Computed properties of Cd8S7O (P3m1)

This crystal was modelled from CdS (P63mc) by replacing 12.5% of the S by O in an ordered pattern.

Method
Structure relaxed by PBEsol in the program VASP. Also run on that structure: the hybrid HSE06 (VASP).

Computing times, on virtual CPUs of a shared AMD EPYC server
Method | k-points | One run
PBEsol (VASP) | 4×4×4 | 4.9 min on 2 CPUs
HSE06 (VASP) | 2×2×2 | 6.7 min on 6 CPUs
B3LYP (VASP) | 2×2×2 | 6.4 min on 6 CPUs
One run is the wall time to compute the 16-atom cell from scratch, at fixed geometry with those k-points, plus any analysis of its bands, orbitals and charges, which differs between methods.

The formation energy's elemental references include the S8 molecule. For the thermal conductivity, force constants were fitted to randomly displaced supercells, with k-meshes of their own, for the phonons' Boltzmann equation with three-phonon, four-phonon and isotope scattering. The crystal is perfect, ordered and at its 0 K volume, and conduction and scattering by electrons are left out. With PBEsol, half of about 90 measured crystals came within a fifth and nine in ten within a factor of 1.7, not counting the softest and most anharmonic, for which no value is given. A random alloy can conduct several times less than an ordered one, and tens of times less if its masses differ widely. A learned potential lacks long-range dipole forces, and is typically 10 to 25% from DFT.

Properties
Band gap (eV): PBEsol gives 0.59, HSE06 gives 1.77
Formation energy (eV/atom): PBEsol gives −0.652
Volume per atom (Å³): PBEsol gives 23.59
Mean lattice thermal conductivity at 300 K (W/(m K)): PBEsol gives 7.0

In PBEsol the gap is direct in this ordered cell; the valence edge is mainly S p; the conduction edge is mainly Cd s and S s. The machine-learned potential PET-MAD-S 1.6 disagrees on the mean lattice thermal conductivity at 300 K, giving 4.5 W/(m K).

Stability
At 0 K, PBEsol finds no imaginary vibration at the zone centre. Its PBEsol energy of mixing from CdS and CdO in the P63mc structure is +20 meV/atom.

Structure
data_Cd8S7O
_symmetry_space_group_name_H-M 'P3m1'
_symmetry_Int_Tables_number 156
_cell_length_a 8.128
_cell_length_b 8.128
_cell_length_c 6.596
_cell_angle_alpha 90
_cell_angle_beta 90
_cell_angle_gamma 120
loop_
_atom_site_label
_atom_site_fract_x
_atom_site_fract_y
_atom_site_fract_z
O1 0 0 0.3848
S1 0.0066 0.5033 0.3754
S2 0.1602 0.3204 0.8763
S3 0.6667 0.3333 0.8691
Cd1 0 0 0.0492
Cd2 0.0024 0.5012 0.9929
Cd3 0.1517 0.3034 0.492
Cd4 0.6667 0.3333 0.4869